Relaxed structures: K2NaAlF6

In K2NaAlF6, one Na atom in 4 was replaced by Ca, Zn or Ag. All runs used one cell of 40 atoms, in which the atoms and the lattice relaxed.

K2NaAlF6 (Fm-3m), relaxed in PBE (Quantum ESPRESSO):
{"group": "Fm-3m", "cell": {"a": 8.28}, "sites": [["Al", "4a", 0, 0, 0], ["F", "24e", 0, 0, 0.2224], ["K", "8c", 0.25, 0.25, 0.25], ["Na", "4b", 0, 0, 0.5]]}

Ca substituting for Na in K2NaAlF6 (Fm-3m), 1 in 4, relaxed in r2SCAN (VASP):
{"group": "Pm-3m", "cell": {"a": 8.203}, "sites": [["Al", "1a", 0, 0, 0], ["Al", "3c", 0, 0.5, 0.5], ["Ca", "1b", 0.5, 0.5, 0.5], ["F", "6e", 0, 0, 0.222], ["F", "6f", 0.2256, 0.5, 0.5], ["F", "12h", 0, 0.2788, 0.5], ["K", "8g", 0.2422, 0.2422, 0.2422], ["Na", "3d", 0, 0, 0.5]]}

Ca substituting for Na in K2NaAlF6 (Fm-3m), 1 in 4, relaxed in PBE (Quantum ESPRESSO):
{"group": "Pm-3m", "cell": {"a": 8.388}, "sites": [["Al", "1a", 0, 0, 0], ["Al", "3c", 0, 0.5, 0.5], ["Ca", "1b", 0.5, 0.5, 0.5], ["F", "6e", 0, 0, 0.2205], ["F", "6f", 0.2272, 0.5, 0.5], ["F", "12h", 0, 0.281, 0.5], ["K", "8g", 0.2421, 0.2421, 0.2421], ["Na", "3d", 0, 0, 0.5]]}

Zn substituting for Na in K2NaAlF6 (Fm-3m), 1 in 4, spin-polarized, relaxed in r2SCAN (VASP):
{"group": "Pm-3m", "cell": {"a": 8.13}, "sites": [["Al", "1a", 0, 0, 0], ["Al", "3c", 0, 0.5, 0.5], ["F", "6e", 0, 0, 0.2235], ["F", "6f", 0.2207, 0.5, 0.5], ["F", "12h", 0, 0.2761, 0.5], ["K", "8g", 0.2491, 0.2491, 0.2491], ["Na", "3d", 0, 0, 0.5], ["Zn", "1b", 0.5, 0.5, 0.5]]}

Zn substituting for Na in K2NaAlF6 (Fm-3m), 1 in 4, spin-polarized, relaxed in PBE (Quantum ESPRESSO):
{"group": "Pm-3m", "cell": {"a": 8.331}, "sites": [["Al", "1a", 0, 0, 0], ["Al", "3c", 0, 0.5, 0.5], ["F", "6e", 0, 0, 0.2215], ["F", "6f", 0.2197, 0.5, 0.5], ["F", "12h", 0, 0.2782, 0.5], ["K", "8g", 0.2492, 0.2492, 0.2492], ["Na", "3d", 0, 0, 0.5], ["Zn", "1b", 0.5, 0.5, 0.5]]}

Ag substituting for Na in K2NaAlF6 (Fm-3m), 1 in 4, relaxed in r2SCAN (VASP):
{"group": "Pm-3m", "cell": {"a": 8.158}, "sites": [["Ag", "1b", 0.5, 0.5, 0.5], ["Al", "1a", 0, 0, 0], ["Al", "3c", 0, 0.5, 0.5], ["F", "6e", 0, 0, 0.223], ["F", "6f", 0.2174, 0.5, 0.5], ["F", "12h", 0, 0.2762, 0.5], ["K", "8g", 0.2494, 0.2494, 0.2494], ["Na", "3d", 0, 0, 0.5]]}

Ag substituting for Na in K2NaAlF6 (Fm-3m), 1 in 4, relaxed in PBE (Quantum ESPRESSO):
{"group": "Pm-3m", "cell": {"a": 8.36}, "sites": [["Ag", "1b", 0.5, 0.5, 0.5], ["Al", "1a", 0, 0, 0], ["Al", "3c", 0, 0.5, 0.5], ["F", "6e", 0, 0, 0.2209], ["F", "6f", 0.2165, 0.5, 0.5], ["F", "12h", 0, 0.2783, 0.5], ["K", "8g", 0.249, 0.249, 0.249], ["Na", "3d", 0, 0, 0.5]]}
